Tetragonal V2Nb2CN3 from first principles

V2Nb2CN3 was derived from Ti2Nb2CN3 (P4mm; itself made from TiN by substitution) by replacing Ti by V.

Structure relaxed by r2SCAN in our DFT code. Relaxed separately: the hybrid HSE06 (our DFT code), PBEsol (our DFT code) and the machine-learned potential PET-OMAD-S.

Computing times, on virtual CPUs of a shared Intel Xeon server
Method | k-points | One run
r2SCAN (our DFT code) | 12×12×4 | 1.7 min on 1 CPU
r2SCAN (VASP) | 12×12×4 | not given
PBEsol (our DFT code) | 12×12×4 | 73 s on 1 CPU
OFR2 (VASP) | 12×12×4 | not given
r2SCAN+rVV10 (our DFT code) | 12×12×4 | 73 s on 1 CPU
HSE06 (our DFT code) | 10×10×3 | 2.8 min on 2 CPUs
HSEsol (our DFT code) | 10×10×3 | 2.7 min on 2 CPUs
PET-OMAD-S | n/a | 1.3 s on 1 CPU
One run is the wall time to compute the 8-atom cell from scratch, at fixed geometry with those k-points, plus any analysis of its bands, orbitals and charges, which differs between methods.

A machine-learned potential finds that this structure, once disturbed, distorts and gains at least 17 meV per atom. Bulk V2Nb2CN3 was computed without spin, since parallel spins gain little or nothing in it. At its relaxed geometry under PBEsol, an antiparallel start keeps its moments and ends about 10 meV per magnetic atom lower, which may be the k-mesh's error, so whether it is magnetic is left open. The formation energy's elemental references include diamond-cubic C. HSE06 tends to make a metal's bands too wide and its moments too large, so a GGA is often nearer to measurement. The density of states is a broadened average over interpolated bands, and can be 20% or more from the value at the Fermi level itself.

The crystal is tetragonal (P4mm). Its primitive cell in extended XYZ format, in Å:
8
Lattice="3.0508 0 0 0 3.0508 0 0 0 8.5343" pbc="T T T"
C 0 0 6.345
N 0 0 2.196
N 1.525 1.525 4.197
N 1.525 1.525 0.072
V 1.525 1.525 2.232
V 0 0 4.212
Nb 0 0 0.048
Nb 1.525 1.525 6.301

Property | r2SCAN | HSE06 | PBEsol | PET-OMAD-S
Formation energy (eV/atom) | −0.968 | −0.873 | −0.971 | −0.996
Volume per atom (Å³) | 9.93 | 9.72 | 9.72 | 9.72
Bulk modulus (GPa) | n/a | n/a | n/a | 293
Density of states at E_F (states/eV per atom) | 0.71 | 0.53 | 0.71 | n/a

It has no band gap in r2SCAN, and the states at the Fermi level are mainly V d. It has none in HSE06 or HSEsol either.

At 0 K, PBEsol finds it unstable, with imaginary vibration at the zone centre (down to 68i cm⁻¹).